Relaxed structures: Sc5AuAl4

Films of Sc5AuAl4 were cut with (110) or (101) faces. Each has the bulk's composition, and bare surfaces. Indices refer to the conventional cell of the ordered crystal (P4/mmm). On the cubic axes of the simpler crystal in which Al and Au aren't told apart, (110) is of the type {110} and (101) is of the type {510}. The in-plane lattice was held at the bulk's, and all atoms relaxed.

The (110) surface of Sc5AuAl4 (P4/mmm), 9.5 Å film, relaxed in r2SCAN:
40
Lattice="16.808 0 0 0 4.7885 0 0 0 20.1322" pbc="T T F"
Sc 0 2.394 6.202
Sc 3.349 2.394 6.207
Sc 13.459 2.394 6.207
Sc 6.766 2.394 6.416
Sc 10.042 2.394 6.416
Al 1.676 0 6.601
Al 4.961 0 6.561
Al 11.847 0 6.561
Al 15.132 0 6.601
Au 8.404 0 6.714
Al 1.664 2.394 8.59
Al 15.144 2.394 8.59
Al 4.975 2.394 8.683
Au 8.404 2.394 8.732
Al 11.833 2.394 8.683
Sc 0 0 9.04
Sc 3.32 0 9.028
Sc 6.747 0 8.96
Sc 10.061 0 8.96
Sc 13.488 0 9.028
Sc 0 2.394 11.092
Sc 3.32 2.394 11.105
Sc 13.488 2.394 11.105
Sc 6.747 2.394 11.172
Sc 10.061 2.394 11.172
Al 4.975 0 11.449
Au 8.404 0 11.4
Al 11.833 0 11.449
Al 1.664 0 11.542
Al 15.144 0 11.542
Au 8.404 2.394 13.418
Al 1.676 2.394 13.531
Al 15.132 2.394 13.531
Al 4.961 2.394 13.572
Al 11.847 2.394 13.572
Sc 6.766 0 13.717
Sc 10.042 0 13.717
Sc 0 0 13.93
Sc 3.349 0 13.925
Sc 13.459 0 13.925

The (110) surface of Sc5AuAl4 (P4/mmm), 9.5 Å film, relaxed in PBEsol:
40
Lattice="16.6486 0 0 0 4.7549 0 0 0 20.1322" pbc="T T F"
Sc 3.322 2.377 6.243
Sc 13.327 2.377 6.243
Sc 0 2.377 6.261
Sc 6.709 2.377 6.417
Sc 9.94 2.377 6.417
Al 1.669 0 6.63
Al 4.924 0 6.588
Al 11.725 0 6.588
Al 14.98 0 6.63
Au 8.324 0 6.737
Al 1.662 2.377 8.615
Al 14.986 2.377 8.615
Al 4.947 2.377 8.683
Au 8.324 2.377 8.729
Al 11.702 2.377 8.683
Sc 0 0 9.048
Sc 3.306 0 9.041
Sc 6.686 0 8.973
Sc 9.962 0 8.973
Sc 13.342 0 9.041
Sc 0 2.377 11.084
Sc 3.306 2.377 11.091
Sc 13.342 2.377 11.091
Sc 6.686 2.377 11.159
Sc 9.962 2.377 11.159
Al 4.947 0 11.449
Au 8.324 0 11.403
Al 11.702 0 11.449
Al 1.662 0 11.517
Al 14.986 0 11.517
Au 8.324 2.377 13.395
Al 1.669 2.377 13.502
Al 4.924 2.377 13.544
Al 11.725 2.377 13.544
Al 14.98 2.377 13.502
Sc 6.709 0 13.715
Sc 9.94 0 13.715
Sc 0 0 13.871
Sc 3.322 0 13.889
Sc 13.327 0 13.889

The (101) surface of Sc5AuAl4 (P4/mmm), 9.9 Å film, relaxed in r2SCAN:
30
Lattice="17.1456 0 0 0 3.386 0 0 0 22.2354" pbc="T T F"
Sc 9.849 0 6.629
Al 1.395 1.693 6.589
Al 4.393 1.693 7.14
Sc 13.041 0 7.222
Sc 16.428 0 7.481
Au 8.112 1.693 7.97
Sc 2.616 0 8.503
Al 11.195 1.693 8.597
Sc 5.98 0 8.927
Al 14.567 1.693 9.015
Al 0.477 1.693 9.557
Sc 9.181 0 9.9
Al 3.949 1.693 10.412
Sc 12.617 0 10.579
Sc 15.802 0 11.118
Au 7.229 1.693 11.118
Sc 1.841 0 11.656
Al 10.509 1.693 11.824
Sc 5.278 0 12.336
Al 13.981 1.693 12.679
Al 17.037 1.693 13.22
Sc 8.478 0 13.308
Al 3.263 1.693 13.638
Sc 11.843 0 13.732
Au 6.346 1.693 14.266
Sc 15.176 0 14.755
Sc 1.417 0 15.014
Al 10.065 1.693 15.095
Sc 4.609 0 15.607
Al 13.064 1.693 15.647

The (101) surface of Sc5AuAl4 (P4/mmm), 9.9 Å film, relaxed in PBEsol:
30
Lattice="16.9847 0 0 0 3.3622 0 0 0 22.2354" pbc="T T F"
Al 1.392 1.681 6.606
Sc 9.76 0 6.655
Sc 12.935 0 7.227
Al 4.393 1.681 7.153
Sc 16.276 0 7.54
Au 8.011 1.681 7.979
Sc 2.615 0 8.507
Al 11.099 1.681 8.595
Sc 5.92 0 8.969
Al 14.411 1.681 9.04
Al 0.501 1.681 9.59
Sc 9.097 0 9.889
Al 3.917 1.681 10.426
Sc 12.482 0 10.577
Sc 15.654 0 11.118
Au 7.161 1.681 11.118
Sc 1.841 0 11.658
Al 10.406 1.681 11.809
Sc 5.225 0 12.346
Al 13.822 1.681 12.645
Al 16.896 1.681 13.195
Sc 8.402 0 13.266
Al 3.223 1.681 13.641
Sc 11.707 0 13.729
Au 6.312 1.681 14.256
Sc 15.031 0 14.695
Sc 1.387 0 15.009
Al 9.929 1.681 15.083
Sc 4.563 0 15.58
Al 12.93 1.681 15.629
